Relaxed structures: PtAgCu3

One point defect at a time was put into PtAgCu3: Cu vacancy (next to 9 Cu and 4 Pt); Pt vacancy. The perfect cell has 45 atoms. Its lattice was held, and the atoms relaxed.

PtAgCu3 (I4mm), relaxed in r2SCAN:
{"group": "I4mm", "cell": {"a": 2.783, "c": 17.266}, "sites": [["Ag", "2a", 0, 0, 0.4081], ["Cu", "2a", 0, 0, 0.0155], ["Cu", "2a", 0, 0, 0.188], ["Cu", "2a", 0, 0, 0.6015], ["Pt", "2a", 0, 0, 0.7869]]}

PtAgCu3 (I4mm), relaxed in r2SCAN+D3(BJ):
{"group": "I4mm", "cell": {"a": 2.784, "c": 16.891}, "sites": [["Ag", "2a", 0, 0, 0.4087], ["Cu", "2a", 0, 0, 0.0156], ["Cu", "2a", 0, 0, 0.1875], ["Cu", "2a", 0, 0, 0.6014], ["Pt", "2a", 0, 0, 0.7869]]}

A neutral Cu vacancy (next to 9 Cu and 4 Pt) in PtAgCu3 (I4mm), 45-atom cell, relaxed in r2SCAN:
{"group": "I4mm", "cell": {"a": 8.35, "c": 17.266}, "sites": [["Ag", "2a", 0, 0, 0.2568], ["Ag", "8c", 0.1674, 0.1674, 0.7611], ["Ag", "8d", 0, 0.3329, 0.2579], ["Cu", "2a", 0, 0, 0.0675], ["Cu", "2a", 0, 0, 0.6541], ["Cu", "8c", 0.1568, 0.1568, 0.5587], ["Cu", "8c", 0.168, 0.168, 0.9802], ["Cu", "8c", 0.1731, 0.1731, 0.1494], ["Cu", "8d", 0, 0.3252, 0.6502], ["Cu", "8d", 0, 0.3354, 0.0665], ["Cu", "8d", 0, 0.3389, 0.4782], ["Pt", "2a", 0, 0, 0.8823], ["Pt", "8c", 0.1624, 0.1624, 0.3835], ["Pt", "8d", 0, 0.3326, 0.8797]]}

A neutral Cu vacancy (next to 9 Cu and 4 Pt) in PtAgCu3 (I4mm), 45-atom cell, relaxed in PBEsol:
{"group": "I4mm", "cell": {"a": 8.293, "c": 17.19}, "sites": [["Ag", "2a", 0, 0, 0.2572], ["Ag", "8c", 0.1674, 0.1674, 0.7613], ["Ag", "8d", 0, 0.3329, 0.2583], ["Cu", "2a", 0, 0, 0.0674], ["Cu", "2a", 0, 0, 0.6551], ["Cu", "8c", 0.1568, 0.1568, 0.559], ["Cu", "8c", 0.168, 0.168, 0.9795], ["Cu", "8c", 0.1726, 0.1726, 0.1505], ["Cu", "8d", 0, 0.3259, 0.6514], ["Cu", "8d", 0, 0.3353, 0.0665], ["Cu", "8d", 0, 0.3387, 0.4777], ["Pt", "2a", 0, 0, 0.8812], ["Pt", "8c", 0.1625, 0.1625, 0.3824], ["Pt", "8d", 0, 0.3326, 0.8788]]}

A neutral Cu vacancy (next to 9 Cu and 4 Pt) in PtAgCu3 (I4mm), 45-atom cell, relaxed in r2SCAN+D3(BJ):
{"group": "I4mm", "cell": {"a": 8.351, "c": 16.891}, "sites": [["Ag", "2a", 0, 0, 0.255], ["Ag", "8c", 0.1675, 0.1675, 0.761], ["Ag", "8d", 0, 0.3329, 0.2571], ["Cu", "2a", 0, 0, 0.0687], ["Cu", "2a", 0, 0, 0.6548], ["Cu", "8c", 0.155, 0.155, 0.5577], ["Cu", "8c", 0.1681, 0.1681, 0.9812], ["Cu", "8c", 0.1746, 0.1746, 0.1489], ["Cu", "8d", 0, 0.3239, 0.6501], ["Cu", "8d", 0, 0.3359, 0.0671], ["Cu", "8d", 0, 0.3396, 0.4787], ["Pt", "2a", 0, 0, 0.8828], ["Pt", "8c", 0.1619, 0.1619, 0.3837], ["Pt", "8d", 0, 0.3325, 0.8798]]}

A neutral Pt vacancy in PtAgCu3 (I4mm), 45-atom cell, relaxed in r2SCAN:
{"group": "I4mm", "cell": {"a": 8.35, "c": 17.266}, "sites": [["Ag", "2a", 0, 0, 0.5947], ["Ag", "8c", 0.1644, 0.1644, 0.0946], ["Ag", "8d", 0, 0.3338, 0.5926], ["Cu", "2a", 0, 0, 0.4018], ["Cu", "2a", 0, 0, 0.8122], ["Cu", "2a", 0, 0, 0.9822], ["Cu", "8c", 0.1572, 0.1572, 0.3078], ["Cu", "8c", 0.1678, 0.1678, 0.4866], ["Cu", "8c", 0.1704, 0.1704, 0.8958], ["Cu", "8d", 0, 0.329, 0.3982], ["Cu", "8d", 0, 0.3315, 0.984], ["Cu", "8d", 0, 0.3372, 0.8119], ["Pt", "8c", 0.1688, 0.1688, 0.715], ["Pt", "8d", 0, 0.3306, 0.2129]]}

A neutral Pt vacancy in PtAgCu3 (I4mm), 45-atom cell, relaxed in PBEsol:
{"group": "I4mm", "cell": {"a": 8.293, "c": 17.19}, "sites": [["Ag", "2a", 0, 0, 0.5949], ["Ag", "8c", 0.1644, 0.1644, 0.0948], ["Ag", "8d", 0, 0.3337, 0.5928], ["Cu", "2a", 0, 0, 0.4017], ["Cu", "2a", 0, 0, 0.8117], ["Cu", "2a", 0, 0, 0.9835], ["Cu", "8c", 0.1575, 0.1575, 0.3072], ["Cu", "8c", 0.1676, 0.1676, 0.4876], ["Cu", "8c", 0.1703, 0.1703, 0.8962], ["Cu", "8d", 0, 0.3291, 0.3983], ["Cu", "8d", 0, 0.3317, 0.9851], ["Cu", "8d", 0, 0.3369, 0.8114], ["Pt", "8c", 0.1686, 0.1686, 0.7139], ["Pt", "8d", 0, 0.3312, 0.2119]]}

A neutral Pt vacancy in PtAgCu3 (I4mm), 45-atom cell, relaxed in r2SCAN+D3(BJ):
{"group": "I4mm", "cell": {"a": 8.351, "c": 16.891}, "sites": [["Ag", "2a", 0, 0, 0.5944], ["Ag", "8c", 0.1638, 0.1638, 0.0942], ["Ag", "8d", 0, 0.3339, 0.5921], ["Cu", "2a", 0, 0, 0.4033], ["Cu", "2a", 0, 0, 0.8129], ["Cu", "2a", 0, 0, 0.9811], ["Cu", "8c", 0.1557, 0.1557, 0.3079], ["Cu", "8c", 0.1683, 0.1683, 0.487], ["Cu", "8c", 0.1712, 0.1712, 0.8953], ["Cu", "8d", 0, 0.3283, 0.3985], ["Cu", "8d", 0, 0.3312, 0.9837], ["Cu", "8d", 0, 0.338, 0.8125], ["Pt", "8c", 0.169, 0.169, 0.7153], ["Pt", "8d", 0, 0.3307, 0.2127]]}
